Relaxed structures: BaSnO3

In BaSnO3, every Ba atom was replaced by Ca, Ge or Sr. Each began in the structure of BaSnO3, and the atoms and the lattice relaxed within its symmetry.

GeSnO3 (Pm-3m), unstable to distortion according to a learned potential, relaxed in PBE (VASP):
{"group": "Pm-3m", "cell": {"a": 4.055}, "sites": [["Ge", "1a", 0, 0, 0], ["O", "3c", 0, 0.5, 0.5], ["Sn", "1b", 0.5, 0.5, 0.5]]}

SrSnO3 (Pm-3m), held on the lattice of BaSnO3, relaxed in PBE (VASP):
{"group": "Pm-3m", "cell": {"a": 4.189}, "sites": [["O", "3c", 0, 0.5, 0.5], ["Sn", "1b", 0.5, 0.5, 0.5], ["Sr", "1a", 0, 0, 0]]}
